Relaxed structures: TiSSe

In a sheet of TiSSe, a fraction x of the Se atoms was replaced by Te. Every composition used one cell of 12 atoms with 4 of these sites, and the atoms and the in-plane lattice relaxed.

A sheet of Ti4S4TeSe3, relaxed in PBEsol (GPAW):
12
Lattice="6.758 0 0 -3.379 5.8526 0 0 0 16.1449" pbc="T T F"
S 0 1.951 6.549
S 3.379 1.955 6.495
S -1.693 4.875 6.495
S 1.693 4.875 6.495
Ti 1.71 0.963 7.877
Ti 5.048 0.963 7.877
Ti 0 3.926 7.877
Ti 3.379 3.902 7.957
Se 3.379 1.954 9.605
Se -1.692 4.876 9.605
Se 1.692 4.876 9.605
Te 0 1.951 9.86

A sheet of Ti2S2TeSe, relaxed in PBEsol (GPAW):
12
Lattice="6.8453 0.1333 0 -3.3072 5.7283 0 0 0 16.1808" pbc="T T F"
S 0.009 1.915 6.464
S -1.645 4.779 6.464
S 3.433 1.982 6.555
S 1.779 4.846 6.555
Ti 1.733 1 7.894
Ti 5.223 1.106 7.863
Ti 0.079 3.864 7.894
Ti 3.569 3.97 7.863
Se 0.045 1.936 9.578
Se -1.608 4.8 9.578
Te 3.44 1.986 9.899
Te 1.787 4.85 9.899

A sheet of Ti4S4Te3Se, relaxed in PBEsol (GPAW):
12
Lattice="6.8555 0 0 -3.4278 5.9371 0 0 0 16.2167" pbc="T T F"
S 3.428 1.979 6.479
S 0 1.978 6.55
S -1.714 4.948 6.55
S 1.714 4.948 6.55
Ti 0 3.958 7.842
Ti 1.739 1.004 7.879
Ti 5.116 1.004 7.879
Ti 3.428 3.929 7.879
Se 3.428 1.979 9.572
Te 0 1.973 9.845
Te -1.719 4.95 9.845
Te 1.719 4.95 9.845

A sheet of TiSTe, relaxed in PBEsol (GPAW):
12
Lattice="6.9544 0 0 -3.4772 6.0227 0 0 0 16.2526" pbc="T T F"
S 0 2.008 6.561
S 3.477 2.008 6.561
S -1.739 5.019 6.561
S 1.739 5.019 6.561
Ti 1.739 1.004 7.859
Ti 5.216 1.004 7.859
Ti 0 4.015 7.859
Ti 3.477 4.015 7.859
Te 0 2.008 9.81
Te 3.477 2.008 9.81
Te -1.739 5.019 9.81
Te 1.739 5.019 9.81
